Relaxed structures: NaGe3P3

In NaGe3P3, every Na atom was replaced by Li, K or Cs. Each began in the structure of NaGe3P3, and the atoms and the lattice relaxed within its symmetry.

LiGe3P3 (Pmc21), relaxed in PBE (CP2K):
{"group": "Pmc2_1", "cell": {"a": 3.656, "b": 7.962, "c": 10.134}, "sites": [["Ge", "2a", 0, 0.0034, 0.8538], ["Ge", "2a", 0, 0.3163, 0.7725], ["Ge", "2b", 0.5, 0.2031, 0.089], ["Li", "2a", 0, 0.362, 0.4906], ["P", "2a", 0, 0.2527, 0.2304], ["P", "2b", 0.5, 0.0698, 0.4989], ["P", "2b", 0.5, 0.4025, 0.9184]]}

KGe3P3 (Pmc21), relaxed in PBE (CP2K):
{"group": "Pmc2_1", "cell": {"a": 3.699, "b": 9.285, "c": 10.79}, "sites": [["Ge", "2a", 0, 0.0035, 0.3544], ["Ge", "2a", 0, 0.2639, 0.7916], ["Ge", "2b", 0.5, 0.1593, 0.0843], ["K", "2a", 0, 0.3835, 0.4936], ["P", "2a", 0, 0.2056, 0.2164], ["P", "2b", 0.5, 0.0695, 0.4872], ["P", "2b", 0.5, 0.3333, 0.9261]]}

CsGe3P3 (Pmc21), relaxed in PBE (CP2K):
{"group": "Pmc2_1", "cell": {"a": 3.732, "b": 10.06, "c": 10.974}, "sites": [["Cs", "2a", 0, 0.392, 0.4896], ["Ge", "2a", 0, 0.0038, 0.355], ["Ge", "2a", 0, 0.2442, 0.7986], ["Ge", "2b", 0.5, 0.1421, 0.0832], ["P", "2a", 0, 0.1847, 0.2126], ["P", "2b", 0.5, 0.0671, 0.4838], ["P", "2b", 0.5, 0.3061, 0.9308]]}
